GdWVO6 (P-31c)

The starting structure is that of PrCrTeO6 (P-31c), with Pr replaced by Gd, Te replaced by W, and Cr replaced by V.

VASP relaxed the atoms and the lattice in PBE+U, with PBE PAW potentials (O, V_pv, Gd, W_sv), a 520 eV cutoff, Gaussian smearing of 0.05 eV, U = 3.25 eV on V d, U = 6.2 eV on W d, U = 6 eV on Gd f and 5×5×2 k-points along the computed cell's own vectors. The spins are collinear and spin–orbit coupling is left out, so no moment has an orbital part. An atom's moment is the part within a sphere round it, so the atoms' moments needn't add up to the cell's. In a test, such moments on V to Ni lay typically 0.2 to 0.4 μB from measured ordered moments. In a test, a search of spin orders like the one below ended with antiparallel spins for three in four known antiferromagnets, and with parallel ones for seven in eight ferromagnets.

Computing times, on virtual CPUs of a shared Intel Xeon server
Method | k-points | Work | Runs | Total CPU time
PBE+U (VASP) | 5×5×2 | 1 cell of 18 atoms, relaxed | 4 | 2.6 h
A total includes any relaxation, mostly from another method's geometry, and further runs for band edges, spin states, other properties or references, whose cells and meshes can differ.

The PBE+U formation energy is against the pure elements, each relaxed by the same method but with no U on V or W. It includes the fitted corrections of Wang et al. (2021) that the Materials Project uses: −0.687 eV for each O, −1.700 eV for each V and −4.438 eV for each W. In a test on known compounds, such values lay typically 0.05 eV per atom from measured enthalpies, and over 0.18 in one case of ten. It doesn't show whether the crystal is stable against other compounds.

The crystal is trigonal, P-31c (No. 163), with a = 5.239 Å, c = 9.960 Å. These and the sites are of the conventional cell, and the computed one has 18 atoms.

Element | Site | Position | Spin moment in PBE+U (μB)
O | 12i | 0.3663, 0.0142, 0.3589 | −0.01
V | 2c | 1/3, 2/3, 1/4 | 1.87
Gd | 2b | 0, 0, 0 | 6.85
W | 2d | 2/3, 1/3, 1/4 | 0.03

Net spin moment of the 18-atom cell: PBE+U gives 18.00 μB
Formation energy: PBE+U gives −2.842 eV/atom
Volume: PBE+U gives 13.15 Å³ per atom

In PBE+U the state given has parallel spins, and a gap at the computed k-points. Its spins started with sizes of 3 μB on V, 7 μB on Gd and 0.6 μB on W. The crystal was first relaxed from a start with parallel spins, and two other patterns of signs were then tried at that geometry. The first state is the one given. The nearest other had antiparallel spins that don't cancel, with a net moment of 14.00 μB for this cell, and lay 1 meV per atom of Gd or V above it. So small a difference leaves the true order open. The relaxation kept the symmetry of the atoms and their starting spins. Any distortions of under 0.02 Å were then averaged out.